Relaxed structures: KI

In strained KI, one I atom in 16 was replaced by S, Se or Te. All runs used one cell of 32 atoms, in which the atoms and the lattice normal to the strained plane relaxed.

KI (Immm), under -2.25% of biaxial strain in the (110) plane, relaxed in PBEsol (GPAW):
{"group": "Immm", "cell": {"a": 4.849, "b": 5.026, "c": 6.857}, "sites": [["I", "2c", 0, 0, 0.5], ["K", "2a", 0, 0, 0]]}

S substituting for I in KI (Immm), under -2.25% of biaxial strain in the (110) plane, 1 in 16, spin-polarized, relaxed in PBEsol (GPAW):
{"group": "Fmmm", "cell": {"a": 13.714, "b": 19.394, "c": 20.012}, "sites": [["I", "4a", 0, 0, 0], ["I", "8c", 0, 0.25, 0.25], ["I", "8h", 0, 0.2428, 0.5], ["I", "8i", 0, 0, 0.2462], ["I", "32p", 0.2494, 0.1249, 0.3753], ["K", "8d", 0.25, 0, 0.25], ["K", "8e", 0.25, 0.25, 0], ["K", "8f", 0.25, 0.25, 0.25], ["K", "8g", 0.2384, 0, 0.5], ["K", "16m", 0, 0.1173, 0.3758], ["K", "16m", 0, 0.1269, 0.123], ["S", "4b", 0, 0, 0.5]]}

Se substituting for I in KI (Immm), under -2.25% of biaxial strain in the (110) plane, 1 in 16, spin-polarized, relaxed in PBEsol (GPAW):
{"group": "Fmmm", "cell": {"a": 13.714, "b": 19.394, "c": 20.084}, "sites": [["I", "4a", 0, 0, 0], ["I", "8c", 0, 0.25, 0.25], ["I", "8h", 0, 0.2417, 0.5], ["I", "8i", 0, 0, 0.2451], ["I", "32p", 0.2498, 0.1251, 0.3751], ["K", "8d", 0.25, 0, 0.25], ["K", "8e", 0.25, 0.25, 0], ["K", "8f", 0.25, 0.25, 0.25], ["K", "8g", 0.243, 0, 0.5], ["K", "16m", 0, 0.1187, 0.3733], ["K", "16m", 0, 0.1274, 0.1227], ["Se", "4b", 0, 0, 0.5]]}

Te substituting for I in KI (Immm), under -2.25% of biaxial strain in the (110) plane, 1 in 16, spin-polarized, relaxed in PBEsol (GPAW):
{"group": "Fmmm", "cell": {"a": 13.714, "b": 19.394, "c": 20.221}, "sites": [["I", "4a", 0, 0, 0], ["I", "8c", 0, 0.25, 0.25], ["I", "8h", 0, 0.2402, 0.5], ["I", "8i", 0, 0, 0.2434], ["I", "32p", 0.2497, 0.1255, 0.1252], ["K", "8d", 0.25, 0, 0.25], ["K", "8e", 0.25, 0.25, 0], ["K", "8f", 0.25, 0.25, 0.25], ["K", "8g", 0.2495, 0, 0], ["K", "16m", 0, 0.1212, 0.3693], ["K", "16m", 0, 0.1281, 0.1223], ["Te", "4b", 0, 0, 0.5]]}
